Trigonal TiNbSi from first principles

TiNbSi was built from TiNbC (P3m1; itself made from Nb2C by substitution) by replacing C by Si.

How was it computed?
Structure relaxed by PBEsol in a DFT program. Relaxed separately: the machine-learned potential PET-MAD-S 1.6.

Computing times, on virtual CPUs of a shared Intel Xeon (Granite Rapids) server
Method | k-points | One run
PBEsol | 13×13×7 | 30 s on 1 CPU
r2SCAN | 13×13×7 | 60 s on 1 CPU
PET-MAD-S 1.6 | n/a | under 1 s on 1 CPU
One run is the wall time to compute the 3-atom cell from scratch, at fixed geometry with those k-points, plus any analysis of its bands, orbitals and charges, which differs between methods.

A machine-learned potential finds that this structure, once disturbed, distorts and gains at least 218 meV per atom. The plasma energy is the unscreened one, from the bands' slopes on the Fermi surface, which was sampled on a fine grid of its own, and not on the k-mesh. It is not the plasmon's energy, which is shifted by transitions between bands. Among metals that have been measured, Drude fits to optical data mostly come within 10% of such values for simple and noble metals. They are up to about 40% lower for transition metals and their compounds, and lower still for strongly correlated ones. The mean over directions is a root mean square. The product ρλ of resistivity and mean free path follows from the Fermi surface alone, which was sampled on a fine grid of its own, and not on the k-mesh. It assumes one mean free path λ for all electrons, and gives neither ρ nor λ by itself. The smaller it is, the less resistivity a thin film's or wire's surfaces add. As a guide to real films it is rough: among metals that have been measured, fits to resistivity against thickness match it for some, and are larger for most, at times tenfold. The mean over directions is a harmonic one.

Where are the atoms?
data_TiNbSi
_symmetry_space_group_name_H-M 'P3m1'
_symmetry_Int_Tables_number 156
_cell_length_a 3.259
_cell_length_b 3.259
_cell_length_c 5.469
_cell_angle_alpha 90
_cell_angle_beta 90
_cell_angle_gamma 120
loop_
_atom_site_label
_atom_site_fract_x
_atom_site_fract_y
_atom_site_fract_z
Si1 0 0 0.9992
Ti1 0.3333 0.6667 0.3102
Nb1 0.6667 0.3333 0.6905

What does the calculation predict?
Property | Method and value
Formation energy (eV/atom) | PBEsol gives −0.117, PET-MAD-S 1.6 gives −0.120
Volume per atom (Å³) | PBEsol gives 16.76, PET-MAD-S 1.6 gives 17.30
Drude plasma energy (mean over directions), in eV | PBEsol gives 4.52
Resistivity times mean free path, ρλ (mean over directions), in 10⁻¹⁶ Ω m² | PBEsol gives 10.4

It has no band gap in PBEsol, and the states at the Fermi level are mainly Ti d and Nb d.

What is known of its stability?
At 0 K, PBEsol finds almost no stiffness against one strain, though r2SCAN in a DFT program finds no imaginary vibration at the zone centre.